Relaxed structures: TiPdNiSn

One point defect at a time was put into TiPdNiSn: Pd vacancy; Ni-on-Pd antisite. The perfect cell has 32 atoms. Its lattice was held, and the atoms relaxed.

A neutral Pd vacancy in TiPdNiSn (F-43m), 32-atom cell, relaxed in r2SCAN:
{"group": "F-43m", "cell": {"a": 12.522}, "sites": [["Ni", "4c", 0.25, 0.25, 0.25], ["Ni", "4d", 0.25, 0.25, 0.75], ["Ni", "24f", 0, 0, 0.2484], ["Pd", "4b", 0, 0, 0.5], ["Pd", "24g", 0.0067, 0.25, 0.75], ["Sn", "16e", 0.1171, 0.1171, 0.8829], ["Sn", "16e", 0.1263, 0.1263, 0.3737], ["Ti", "16e", 0.123, 0.123, 0.123], ["Ti", "16e", 0.1257, 0.1257, 0.6257]]}

A neutral Pd vacancy in TiPdNiSn (F-43m), 32-atom cell, relaxed in PBEsol:
{"group": "F-43m", "cell": {"a": 12.455}, "sites": [["Ni", "4c", 0.25, 0.25, 0.25], ["Ni", "4d", 0.25, 0.25, 0.75], ["Ni", "24f", 0, 0, 0.2508], ["Pd", "4b", 0, 0, 0.5], ["Pd", "24g", 0.0089, 0.25, 0.75], ["Sn", "16e", 0.1153, 0.1153, 0.8847], ["Sn", "16e", 0.1268, 0.1268, 0.3732], ["Ti", "16e", 0.1239, 0.1239, 0.1239], ["Ti", "16e", 0.1257, 0.1257, 0.6257]]}

A neutral Ni-on-Pd antisite in TiPdNiSn (F-43m), 32-atom cell, relaxed in r2SCAN:
{"group": "F-43m", "cell": {"a": 12.522}, "sites": [["Ni", "4a", 0, 0, 0], ["Ni", "4c", 0.25, 0.25, 0.25], ["Ni", "4d", 0.25, 0.25, 0.75], ["Ni", "24f", 0, 0, 0.2521], ["Pd", "4b", 0, 0, 0.5], ["Pd", "24g", 0.0022, 0.25, 0.75], ["Sn", "16e", 0.1217, 0.1217, 0.8783], ["Sn", "16e", 0.1262, 0.1262, 0.3738], ["Ti", "16e", 0.1215, 0.1215, 0.1215], ["Ti", "16e", 0.125, 0.125, 0.625]]}

A neutral Ni-on-Pd antisite in TiPdNiSn (F-43m), 32-atom cell, relaxed in PBEsol:
{"group": "F-43m", "cell": {"a": 12.455}, "sites": [["Ni", "4a", 0, 0, 0], ["Ni", "4c", 0.25, 0.25, 0.25], ["Ni", "4d", 0.25, 0.25, 0.75], ["Ni", "24f", 0, 0, 0.2533], ["Pd", "4b", 0, 0, 0.5], ["Pd", "24g", 0.0019, 0.25, 0.75], ["Sn", "16e", 0.1217, 0.1217, 0.8783], ["Sn", "16e", 0.1264, 0.1264, 0.3736], ["Ti", "16e", 0.1211, 0.1211, 0.1211], ["Ti", "16e", 0.125, 0.125, 0.625]]}
